Relaxed structures: Ti

A uniaxial stress strained pure Ti along [1-100]. Positive strain is tensile. The atoms and the rest of the lattice relaxed, so that the only stress is the imposed one.

Ti (P6/mmm), relaxed in SG4 (VASP):
{"group": "P6/mmm", "cell": {"a": 4.522, "c": 2.8}, "sites": [["Ti", "1a", 0, 0, 0], ["Ti", "2d", "1/3", "2/3", 0.5]]}

Ti (P6/mmm), -2.4% uniaxial strain along [1-100], relaxed in r2SCAN (our DFT code):
{"group": "Cmmm", "cell": {"a": 4.608, "b": 7.722, "c": 2.833}, "sites": [["Ti", "2a", 0, 0, 0], ["Ti", "4j", 0, 0.3341, 0.5]]}

Ti (P6/mmm), -2.4% uniaxial strain along [1-100], relaxed in PBEsol (our DFT code):
{"group": "Cmmm", "cell": {"a": 4.56, "b": 7.631, "c": 2.809}, "sites": [["Ti", "2a", 0, 0, 0], ["Ti", "4j", 0, 0.3343, 0.5]]}

Ti (P6/mmm), -2.4% uniaxial strain along [1-100], relaxed in SG4 (VASP):
{"group": "Cmmm", "cell": {"a": 4.565, "b": 7.645, "c": 2.809}, "sites": [["Ti", "2a", 0, 0, 0], ["Ti", "4j", 0, 0.334, 0.5]]}

Ti (P6/mmm), -2.4% uniaxial strain along [1-100], relaxed in HSE06 (our DFT code):
{"group": "Cmmm", "cell": {"a": 4.607, "b": 7.719, "c": 2.819}, "sites": [["Ti", "2a", 0, 0, 0], ["Ti", "4j", 0, 0.3333, 0.5]]}

Ti (P6/mmm), -1.2% uniaxial strain along [1-100], relaxed in r2SCAN (our DFT code):
{"group": "Cmmm", "cell": {"a": 4.587, "b": 7.817, "c": 2.829}, "sites": [["Ti", "2a", 0, 0, 0], ["Ti", "4j", 0, 0.3337, 0.5]]}

Ti (P6/mmm), -1.2% uniaxial strain along [1-100], relaxed in PBEsol (our DFT code):
{"group": "Cmmm", "cell": {"a": 4.537, "b": 7.725, "c": 2.804}, "sites": [["Ti", "2a", 0, 0, 0], ["Ti", "4j", 0, 0.3337, 0.5]]}

Ti (P6/mmm), -1.2% uniaxial strain along [1-100], relaxed in SG4 (VASP):
{"group": "Cmmm", "cell": {"a": 4.542, "b": 7.739, "c": 2.805}, "sites": [["Ti", "2a", 0, 0, 0], ["Ti", "4j", 0, 0.3336, 0.5]]}

Ti (P6/mmm), -1.2% uniaxial strain along [1-100], relaxed in HSE06 (our DFT code):
{"group": "Cmmm", "cell": {"a": 4.587, "b": 7.814, "c": 2.815}, "sites": [["Ti", "2a", 0, 0, 0], ["Ti", "4j", 0, 0.3332, 0.5]]}

Ti (P6/mmm), +1.2% uniaxial strain along [1-100], relaxed in r2SCAN (our DFT code):
{"group": "Cmmm", "cell": {"a": 4.549, "b": 8.006, "c": 2.821}, "sites": [["Ti", "2a", 0, 0, 0], ["Ti", "4j", 0, 0.3332, 0.5]]}

Ti (P6/mmm), +1.2% uniaxial strain along [1-100], relaxed in PBEsol (our DFT code):
{"group": "Cmmm", "cell": {"a": 4.493, "b": 7.913, "c": 2.795}, "sites": [["Ti", "2a", 0, 0, 0], ["Ti", "4j", 0, 0.3331, 0.5]]}

Ti (P6/mmm), +1.2% uniaxial strain along [1-100], relaxed in SG4 (VASP):
{"group": "Cmmm", "cell": {"a": 4.5, "b": 7.926, "c": 2.796}, "sites": [["Ti", "2a", 0, 0, 0], ["Ti", "4j", 0, 0.3332, 0.5]]}

Ti (P6/mmm), +1.2% uniaxial strain along [1-100], relaxed in HSE06 (our DFT code):
{"group": "Cmmm", "cell": {"a": 4.544, "b": 8.003, "c": 2.809}, "sites": [["Ti", "2a", 0, 0, 0], ["Ti", "4j", 0, 0.3337, 0.5]]}

Ti (P6/mmm), +2.4% uniaxial strain along [1-100], relaxed in r2SCAN (our DFT code):
{"group": "Cmmm", "cell": {"a": 4.53, "b": 8.101, "c": 2.817}, "sites": [["Ti", "2a", 0, 0, 0], ["Ti", "4j", 0, 0.3333, 0.5]]}

Ti (P6/mmm), +2.4% uniaxial strain along [1-100], relaxed in PBEsol (our DFT code):
{"group": "Cmmm", "cell": {"a": 4.473, "b": 8.007, "c": 2.79}, "sites": [["Ti", "2a", 0, 0, 0], ["Ti", "4j", 0, 0.333, 0.5]]}

Ti (P6/mmm), +2.4% uniaxial strain along [1-100], relaxed in SG4 (VASP):
{"group": "Cmmm", "cell": {"a": 4.48, "b": 8.02, "c": 2.792}, "sites": [["Ti", "2a", 0, 0, 0], ["Ti", "4j", 0, 0.3333, 0.5]]}

Ti (P6/mmm), +2.4% uniaxial strain along [1-100], relaxed in HSE06 (our DFT code):
{"group": "Cmmm", "cell": {"a": 4.525, "b": 8.098, "c": 2.807}, "sites": [["Ti", "2a", 0, 0, 0], ["Ti", "4j", 0, 0.3342, 0.5]]}

Ti (P6/mmm), +2.4% uniaxial strain along [1-100], relaxed in LDA (SIESTA):
{"group": "Cmmm", "cell": {"a": 4.423, "b": 7.922, "c": 2.761}, "sites": [["Ti", "2a", 0, 0, 0], ["Ti", "4j", 0, 0.3329, 0.5]]}

Ti (P6/mmm), +2.4% uniaxial strain along [1-100], other dimensions held, relaxed in r2SCAN (our DFT code):
{"group": "Cmmm", "cell": {"a": 4.568, "b": 8.101, "c": 2.825}, "sites": [["Ti", "2a", 0, 0, 0], ["Ti", "4j", 0, 0.3333, 0.5]]}

Ti (P6/mmm), +2.4% uniaxial strain along [1-100], other dimensions held, relaxed in PBEsol (our DFT code):
{"group": "Cmmm", "cell": {"a": 4.514, "b": 8.007, "c": 2.8}, "sites": [["Ti", "2a", 0, 0, 0], ["Ti", "4j", 0, 0.3331, 0.5]]}

Ti (P6/mmm), +2.4% uniaxial strain along [1-100], other dimensions held, relaxed in SG4 (VASP):
{"group": "Cmmm", "cell": {"a": 4.522, "b": 8.02, "c": 2.8}, "sites": [["Ti", "2a", 0, 0, 0], ["Ti", "4j", 0, 0.3333, 0.5]]}

Ti (P6/mmm), +2.4% uniaxial strain along [1-100], other dimensions held, relaxed in HSE06 (our DFT code):
{"group": "Cmmm", "cell": {"a": 4.566, "b": 8.098, "c": 2.812}, "sites": [["Ti", "2a", 0, 0, 0], ["Ti", "4j", 0, 0.334, 0.5]]}
